Y2ScIn3N6 (Pm)

This crystal was derived from YSc2N3 (Cmc21; itself made from YAl2N3 by substitution) by replacing 75% of the Sc by In in an ordered pattern.

We optimised the atoms and lattice with plane-wave PBE, keeping the symmetry. We then ran the hybrid B3LYP on the result. For comparison we relaxed it with the machine-learned potential PET-MAD-S 1.6.

Computing times, on virtual CPUs of a shared Intel Xeon (Granite Rapids) server
Method | k-points | One run
PBE | 4×4×5 | 2.1 min on 1 CPU
r2SCAN | 4×4×5 | 69 s on 1 CPU
B3LYP | 3×3×3 | 8.1 min on 1 CPU
PET-MAD-S 1.6 | n/a | under 1 s on 1 CPU
One run is the wall time to compute the 12-atom cell from scratch, at fixed geometry with those k-points, plus any analysis of its bands, orbitals and charges, which differs between methods.

The B3LYP k-mesh misses a band edge, which was reached by a step of 0.62 eV along the PBE bands.

Property | Method and value
Band gap (eV) | PBE gives 0.83, B3LYP gives 2.11
Formation energy (eV/atom) | PBE gives −0.699, PET-MAD-S 1.6 gives −0.984
Volume per atom (Å³) | PBE gives 15.60, PET-MAD-S 1.6 gives 15.29
Bulk modulus (GPa) | PET-MAD-S 1.6 gives 140

In PBE the gap is indirect; the valence edge is mainly N p.

At 0 K, PET-MAD-S 1.6 finds no imaginary vibration in a supercell of 24 atoms. Its PBE energy of mixing from YSc2N3 and YIn2N3 in the Cmcm structure is +14 meV/atom.

data_Y2ScIn3N6
_symmetry_space_group_name_H-M 'Pm'
_symmetry_Int_Tables_number 6
_cell_length_a 6.667
_cell_length_b 4.849
_cell_length_c 6.672
_cell_angle_alpha 90
_cell_angle_beta 119.79
_cell_angle_gamma 90
loop_
_atom_site_label
_atom_site_fract_x
_atom_site_fract_y
_atom_site_fract_z
N1 0.3354 0.5 0.3298
N2 0.6532 0.5 0.9847
N3 0.6518 0 0.6631
N4 0.3471 0 0.0214
N5 0.9978 0.5 0.6666
N6 0.0157 0 0.3337
Sc1 0.3422 0 0.3384
In1 0.6659 0 0.9999
In2 0.6575 0.5 0.659
In3 0.3341 0.5 0.0024
Y1 0.0042 0 0.6799
Y2 0.9951 0.5 0.3212